Relaxed structures: TiO2

In TiO2, every O atom was replaced by S or Se. Each began in the structure of TiO2, and the atoms and the lattice relaxed within its symmetry.

TiO2 (P42/mnm), relaxed in LDA+U (our DFT code):
{"group": "P4_2/mnm", "cell": {"a": 4.549, "c": 2.957}, "sites": [["O", "4f", 0.1953, 0.1953, 0], ["Ti", "2b", 0, 0, 0.5]]}

TiO2 (P42/mnm), relaxed in SCAN+rVV10 (VASP):
{"group": "P4_2/mnm", "cell": {"a": 4.586, "c": 2.956}, "sites": [["O", "4f", 0.1957, 0.1957, 0], ["Ti", "2b", 0, 0, 0.5]]}

TiS2 (P42/mnm), relaxed in LDA+U (our DFT code):
{"group": "P4_2/mnm", "cell": {"a": 5.758, "c": 3.45}, "sites": [["S", "4f", 0.1979, 0.1979, 0], ["Ti", "2b", 0, 0, 0.5]]}

TiS2 (P42/mnm), relaxed in SCAN (VASP):
{"group": "P4_2/mnm", "cell": {"a": 5.854, "c": 3.427}, "sites": [["S", "4f", 0.1974, 0.1974, 0], ["Ti", "2b", 0, 0, 0.5]]}

TiS2 (P42/mnm), relaxed in SCAN+rVV10 (VASP):
{"group": "P4_2/mnm", "cell": {"a": 5.841, "c": 3.421}, "sites": [["S", "4f", 0.1978, 0.1978, 0], ["Ti", "2b", 0, 0, 0.5]]}

TiS2 (P42/mnm), relaxed in HISS (our DFT code):
{"group": "P4_2/mnm", "cell": {"a": 5.812, "c": 3.423}, "sites": [["S", "4f", 0.1956, 0.1956, 0], ["Ti", "2b", 0, 0, 0.5]]}

TiS2 (P42/mnm), relaxed in HSE06 (our DFT code):
{"group": "P4_2/mnm", "cell": {"a": 5.849, "c": 3.407}, "sites": [["S", "4f", 0.1964, 0.1964, 0], ["Ti", "2b", 0, 0, 0.5]]}

TiSe2 (P42/mnm), unstable to distortion according to a learned potential, relaxed in LDA+U (our DFT code):
{"group": "P4_2/mnm", "cell": {"a": 6.067, "c": 3.598}, "sites": [["Se", "4f", 0.199, 0.199, 0], ["Ti", "2b", 0, 0, 0.5]]}

TiSe2 (P42/mnm), unstable to distortion according to a learned potential, relaxed in SCAN (VASP):
{"group": "P4_2/mnm", "cell": {"a": 6.172, "c": 3.569}, "sites": [["Se", "4f", 0.1987, 0.1987, 0], ["Ti", "2b", 0, 0, 0.5]]}

TiSe2 (P42/mnm), unstable to distortion according to a learned potential, relaxed in SCAN+rVV10 (VASP):
{"group": "P4_2/mnm", "cell": {"a": 6.156, "c": 3.563}, "sites": [["Se", "4f", 0.1993, 0.1993, 0], ["Ti", "2b", 0, 0, 0.5]]}

TiSe2 (P42/mnm), unstable to distortion according to a learned potential, relaxed in HISS (our DFT code):
{"group": "P4_2/mnm", "cell": {"a": 6.133, "c": 3.569}, "sites": [["Se", "4f", 0.1967, 0.1967, 0], ["Ti", "2b", 0, 0, 0.5]]}

TiSe2 (P42/mnm), unstable to distortion according to a learned potential, relaxed in HSE06 (our DFT code):
{"group": "P4_2/mnm", "cell": {"a": 6.171, "c": 3.546}, "sites": [["Se", "4f", 0.1979, 0.1979, 0], ["Ti", "2b", 0, 0, 0.5]]}
